Relaxed structures: PbSi5C6

Biaxial strain was applied to PbSi5C6 in the (10-10) plane. Positive strain is tensile. Indices refer to the conventional cell of the ordered crystal (P3m1). The atoms and the rest of the lattice relaxed, so that the only stress is the imposed one.

PbSi5C6 (P3m1), -1.6% biaxial strain in the (10-10) plane, relaxed in PBEsol (Quantum ESPRESSO):
{"group": "Cm", "cell": {"a": 5.535, "b": 3.124, "c": 15.503, "beta": 90.0}, "sites": [["C", "2a", 0.0049, 0, 0.8629], ["C", "2a", 0.1646, 0.5, 0.5458], ["C", "2a", 0.1655, 0.5, 0.2317], ["C", "2a", 0.3342, 0, 0.02], ["C", "2a", 0.3347, 0, 0.7045], ["C", "2a", 0.4946, 0.5, 0.3864], ["Pb", "2a", 0.3364, 0, 0.1647], ["Si", "2a", 0.0028, 0, 0.9838], ["Si", "2a", 0.1632, 0.5, 0.3484], ["Si", "2a", 0.1664, 0.5, 0.6661], ["Si", "2a", 0.3365, 0, 0.8248], ["Si", "2a", 0.4962, 0.5, 0.507]]}

PbSi5C6 (P3m1), -0.8% biaxial strain in the (10-10) plane, relaxed in PBEsol (Quantum ESPRESSO):
{"group": "Cm", "cell": {"a": 5.516, "b": 3.149, "c": 15.629, "beta": 90.0}, "sites": [["C", "2a", 0.0024, 0, 0.863], ["C", "2a", 0.1656, 0.5, 0.546], ["C", "2a", 0.1661, 0.5, 0.2319], ["C", "2a", 0.3338, 0, 0.02], ["C", "2a", 0.334, 0, 0.7046], ["C", "2a", 0.4974, 0.5, 0.3865], ["Pb", "2a", 0.3348, 0, 0.1648], ["Si", "2a", 0.0014, 0, 0.9837], ["Si", "2a", 0.1649, 0.5, 0.3483], ["Si", "2a", 0.1665, 0.5, 0.666], ["Si", "2a", 0.3349, 0, 0.8246], ["Si", "2a", 0.4982, 0.5, 0.5069]]}

PbSi5C6 (P3m1), +0.8% biaxial strain in the (10-10) plane, relaxed in PBEsol (Quantum ESPRESSO):
{"group": "Cm", "cell": {"a": 5.482, "b": 3.2, "c": 15.881, "beta": 90.01}, "sites": [["C", "2a", 0.0023, 0, 0.8631], ["C", "2a", 0.1672, 0.5, 0.0199], ["C", "2a", 0.1673, 0.5, 0.7047], ["C", "2a", 0.3324, 0, 0.5462], ["C", "2a", 0.3327, 0, 0.2323], ["C", "2a", 0.4975, 0.5, 0.3868], ["Pb", "2a", 0.1681, 0.5, 0.1651], ["Si", "2a", 0.0014, 0, 0.9834], ["Si", "2a", 0.1681, 0.5, 0.8242], ["Si", "2a", 0.3317, 0, 0.348], ["Si", "2a", 0.3332, 0, 0.6657], ["Si", "2a", 0.4983, 0.5, 0.5068]]}

PbSi5C6 (P3m1), +1.6% biaxial strain in the (10-10) plane, relaxed in PBEsol (Quantum ESPRESSO):
{"group": "Cm", "cell": {"a": 5.466, "b": 3.225, "c": 16.007, "beta": 90.02}, "sites": [["C", "2a", 0.0044, 0, 0.8631], ["C", "2a", 0.1677, 0.5, 0.0197], ["C", "2a", 0.1679, 0.5, 0.7048], ["C", "2a", 0.3314, 0, 0.5463], ["C", "2a", 0.332, 0, 0.2325], ["C", "2a", 0.4951, 0.5, 0.387], ["Pb", "2a", 0.1694, 0.5, 0.1653], ["Si", "2a", 0.0027, 0, 0.9832], ["Si", "2a", 0.1695, 0.5, 0.8241], ["Si", "2a", 0.33, 0, 0.348], ["Si", "2a", 0.3331, 0, 0.6655], ["Si", "2a", 0.4967, 0.5, 0.5067]]}

PbSi5C6 (P3m1), +1.6% biaxial strain in the (10-10) plane, other dimensions held, relaxed in PBEsol (Quantum ESPRESSO):
{"group": "Cm", "cell": {"a": 5.498, "b": 3.225, "c": 16.007, "beta": 90.0}, "sites": [["C", "2a", 0.0031, 0, 0.8631], ["C", "2a", 0.1674, 0.5, 0.0197], ["C", "2a", 0.1675, 0.5, 0.7047], ["C", "2a", 0.332, 0, 0.5463], ["C", "2a", 0.3324, 0, 0.2324], ["C", "2a", 0.4966, 0.5, 0.3869], ["Pb", "2a", 0.1686, 0.5, 0.1655], ["Si", "2a", 0.0019, 0, 0.9832], ["Si", "2a", 0.1687, 0.5, 0.8241], ["Si", "2a", 0.331, 0, 0.348], ["Si", "2a", 0.3332, 0, 0.6656], ["Si", "2a", 0.4977, 0.5, 0.5067]]}
